NaGeSiN3 (Cm)

The starting structure is that of NaSi2N3 (Cmc2_1), with half of the Si replaced by Ge in one ordered arrangement.

The geometry is from PBE (Quantum ESPRESSO, 40 Ry cutoff) under symmetry constraints. Single-point runs followed with the hybrid PBE0@PBE (GPAW). Values from the machine-learned potential PET-OMAD-S follow a separate relaxation.

Computing times, on virtual CPUs of a shared server
Method | k-points | One run
PBE (Quantum ESPRESSO) | 6×6×6 | 4.9 min on 2 CPUs
r2SCAN (VASP) | 6×6×6 | not given
PBE0@PBE (GPAW) | 3×3×3 | not given
PET-OMAD-S | n/a | under 1 s on 1 CPU
One run is the wall time to compute the 12-atom cell from scratch, at fixed geometry with those k-points, plus any analysis of its bands, orbitals and charges, which differs between methods.

Property | Method and value
Band gap (eV) | PBE gives 2.91, PBE0@PBE gives 4.98
Formation energy (eV/atom) | PBE gives −0.606, PET-OMAD-S gives −0.749
Volume per atom (Å³) | PBE gives 11.67, PET-OMAD-S gives 11.41
Mean static permittivity | PBE gives 9.4
Bulk modulus (GPa) | PBE gives 161, PET-OMAD-S gives 164
Harmonic-mean electron mass (m_e) | PBE gives 0.369

In PBE the gap is indirect; the valence edge is mainly N p. Local-orbital LDA in the program SIESTA disagrees on the formation energy, giving −1.084 eV/atom.

At 0 K, PBE finds no imaginary vibration at the zone centre.

The crystal is monoclinic (Cm). Its primitive cell in POSCAR format:
NaGeSiN3
1.0
2.8463 -4.8705 -0.0045
2.8463 4.8705 -0.0045
-0.0079 0 5.0521
N Na Si Ge
6 2 2 2
Direct
0.2662 0.2662 0.9644
0.7868 0.7868 0.4524
0.3398 0.8906 0.3739
0.8906 0.3398 0.3739
0.0666 0.6524 0.8521
0.6524 0.0666 0.8521
0.3449 0.3449 0.4842
0.6698 0.6698 0.9896
0.0103 0.6733 0.5112
0.6733 0.0103 0.5112
0.9794 0.3201 0.0144
0.3201 0.9794 0.0144